Relaxed structures: RuAl

In RuAl, one Al atom in 16 was replaced by Mg, Cr or Pd. All runs used one cell of 32 atoms, in which the atoms and the lattice relaxed.

Mg substituting for Al in RuAl (Pm-3m), 1 in 16, relaxed in r2SCAN:
{"group": "Fm-3m", "cell": {"a": 11.957}, "sites": [["Al", "4a", 0, 0, 0], ["Al", "8c", 0.25, 0.25, 0.25], ["Al", "24d", 0, 0.25, 0.25], ["Al", "24e", 0, 0, 0.2513], ["Mg", "4b", 0, 0, 0.5], ["Ru", "32f", 0.1246, 0.1246, 0.1246], ["Ru", "32f", 0.127, 0.127, 0.373]]}

Mg substituting for Al in RuAl (Pm-3m), 1 in 16, relaxed in PBEsol:
{"group": "Fm-3m", "cell": {"a": 11.932}, "sites": [["Al", "4a", 0, 0, 0], ["Al", "8c", 0.25, 0.25, 0.25], ["Al", "24d", 0, 0.25, 0.25], ["Al", "24e", 0, 0, 0.2516], ["Mg", "4b", 0, 0, 0.5], ["Ru", "32f", 0.1245, 0.1245, 0.1245], ["Ru", "32f", 0.1271, 0.1271, 0.3729]]}

Mg substituting for Al in RuAl (Pm-3m), 1 in 16, relaxed in r2SCAN+SOC:
{"group": "Fm-3m", "cell": {"a": 11.957}, "sites": [["Al", "4a", 0, 0, 0], ["Al", "8c", 0.25, 0.25, 0.25], ["Al", "24d", 0, 0.25, 0.25], ["Al", "24e", 0, 0, 0.2513], ["Mg", "4b", 0, 0, 0.5], ["Ru", "32f", 0.1246, 0.1246, 0.1246], ["Ru", "32f", 0.127, 0.127, 0.373]]}

Mg substituting for Al in RuAl (Pm-3m), 1 in 16, relaxed in HSE06:
{"group": "Fm-3m", "cell": {"a": 11.916}, "sites": [["Al", "4a", 0, 0, 0], ["Al", "8c", 0.25, 0.25, 0.25], ["Al", "24d", 0, 0.25, 0.25], ["Al", "24e", 0, 0, 0.2513], ["Mg", "4b", 0, 0, 0.5], ["Ru", "32f", 0.1245, 0.1245, 0.1245], ["Ru", "32f", 0.1272, 0.1272, 0.3728]]}

Mg substituting for Al in RuAl (Pm-3m), 1 in 16, relaxed in HSEsol:
{"group": "Fm-3m", "cell": {"a": 11.846}, "sites": [["Al", "4a", 0, 0, 0], ["Al", "8c", 0.25, 0.25, 0.25], ["Al", "24d", 0, 0.25, 0.25], ["Al", "24e", 0, 0, 0.2514], ["Mg", "4b", 0, 0, 0.5], ["Ru", "32f", 0.1245, 0.1245, 0.1245], ["Ru", "32f", 0.1272, 0.1272, 0.3728]]}

Cr substituting for Al in RuAl (Pm-3m), 1 in 16, relaxed in r2SCAN:
{"group": "Fm-3m", "cell": {"a": 11.917}, "sites": [["Al", "4a", 0, 0, 0], ["Al", "8c", 0.25, 0.25, 0.25], ["Al", "24d", 0, 0.25, 0.25], ["Al", "24e", 0, 0, 0.2483], ["Cr", "4b", 0, 0, 0.5], ["Ru", "32f", 0.123, 0.123, 0.377], ["Ru", "32f", 0.1258, 0.1258, 0.1258]]}

Cr substituting for Al in RuAl (Pm-3m), 1 in 16, relaxed in PBEsol:
{"group": "Fm-3m", "cell": {"a": 11.89}, "sites": [["Al", "4a", 0, 0, 0], ["Al", "8c", 0.25, 0.25, 0.25], ["Al", "24d", 0, 0.25, 0.25], ["Al", "24e", 0, 0, 0.2485], ["Cr", "4b", 0, 0, 0.5], ["Ru", "32f", 0.1231, 0.1231, 0.3769], ["Ru", "32f", 0.1258, 0.1258, 0.1258]]}

Cr substituting for Al in RuAl (Pm-3m), 1 in 16, relaxed in r2SCAN+SOC:
{"group": "Fm-3m", "cell": {"a": 11.917}, "sites": [["Al", "4a", 0, 0, 0], ["Al", "8c", 0.25, 0.25, 0.25], ["Al", "24d", 0, 0.25, 0.25], ["Al", "24e", 0, 0, 0.2483], ["Cr", "4b", 0, 0, 0.5], ["Ru", "32f", 0.1231, 0.1231, 0.3769], ["Ru", "32f", 0.1258, 0.1258, 0.1258]]}

Cr substituting for Al in RuAl (Pm-3m), 1 in 16, relaxed in HSE06:
{"group": "Fm-3m", "cell": {"a": 11.873}, "sites": [["Al", "4a", 0, 0, 0], ["Al", "8c", 0.25, 0.25, 0.25], ["Al", "24d", 0, 0.25, 0.25], ["Al", "24e", 0, 0, 0.2485], ["Cr", "4b", 0, 0, 0.5], ["Ru", "32f", 0.1227, 0.1227, 0.3773], ["Ru", "32f", 0.1259, 0.1259, 0.1259]]}

Cr substituting for Al in RuAl (Pm-3m), 1 in 16, relaxed in HSEsol:
{"group": "Fm-3m", "cell": {"a": 11.804}, "sites": [["Al", "4a", 0, 0, 0], ["Al", "8c", 0.25, 0.25, 0.25], ["Al", "24d", 0, 0.25, 0.25], ["Al", "24e", 0, 0, 0.2485], ["Cr", "4b", 0, 0, 0.5], ["Ru", "32f", 0.1227, 0.1227, 0.3773], ["Ru", "32f", 0.1259, 0.1259, 0.1259]]}

Pd substituting for Al in RuAl (Pm-3m), 1 in 16, relaxed in r2SCAN:
{"group": "Fm-3m", "cell": {"a": 11.955}, "sites": [["Al", "4a", 0, 0, 0], ["Al", "8c", 0.25, 0.25, 0.25], ["Al", "24d", 0, 0.25, 0.25], ["Al", "24e", 0, 0, 0.2494], ["Pd", "4b", 0, 0, 0.5], ["Ru", "32f", 0.1255, 0.1255, 0.3745], ["Ru", "32f", 0.1256, 0.1256, 0.1256]]}

Pd substituting for Al in RuAl (Pm-3m), 1 in 16, relaxed in PBEsol:
{"group": "Fm-3m", "cell": {"a": 11.928}, "sites": [["Al", "4a", 0, 0, 0], ["Al", "8c", 0.25, 0.25, 0.25], ["Al", "24d", 0, 0.25, 0.25], ["Al", "24e", 0, 0, 0.2498], ["Pd", "4b", 0, 0, 0.5], ["Ru", "32f", 0.1255, 0.1255, 0.3745], ["Ru", "32f", 0.1255, 0.1255, 0.1255]]}

Pd substituting for Al in RuAl (Pm-3m), 1 in 16, relaxed in r2SCAN+SOC:
{"group": "Fm-3m", "cell": {"a": 11.956}, "sites": [["Al", "4a", 0, 0, 0], ["Al", "8c", 0.25, 0.25, 0.25], ["Al", "24d", 0, 0.25, 0.25], ["Al", "24e", 0, 0, 0.2494], ["Pd", "4b", 0, 0, 0.5], ["Ru", "32f", 0.1255, 0.1255, 0.3745], ["Ru", "32f", 0.1256, 0.1256, 0.1256]]}

Pd substituting for Al in RuAl (Pm-3m), 1 in 16, relaxed in HSE06:
{"group": "Fm-3m", "cell": {"a": 11.911}, "sites": [["Al", "4a", 0, 0, 0], ["Al", "8c", 0.25, 0.25, 0.25], ["Al", "24d", 0, 0.25, 0.25], ["Al", "24e", 0, 0, 0.2496], ["Pd", "4b", 0, 0, 0.5], ["Ru", "32f", 0.1251, 0.1251, 0.3749], ["Ru", "32f", 0.1257, 0.1257, 0.1257]]}

Pd substituting for Al in RuAl (Pm-3m), 1 in 16, relaxed in HSEsol:
{"group": "Fm-3m", "cell": {"a": 11.841}, "sites": [["Al", "4a", 0, 0, 0], ["Al", "8c", 0.25, 0.25, 0.25], ["Al", "24d", 0, 0.25, 0.25], ["Al", "24e", 0, 0, 0.2497], ["Pd", "4b", 0, 0, 0.5], ["Ru", "32f", 0.1251, 0.1251, 0.3749], ["Ru", "32f", 0.1257, 0.1257, 0.1257]]}
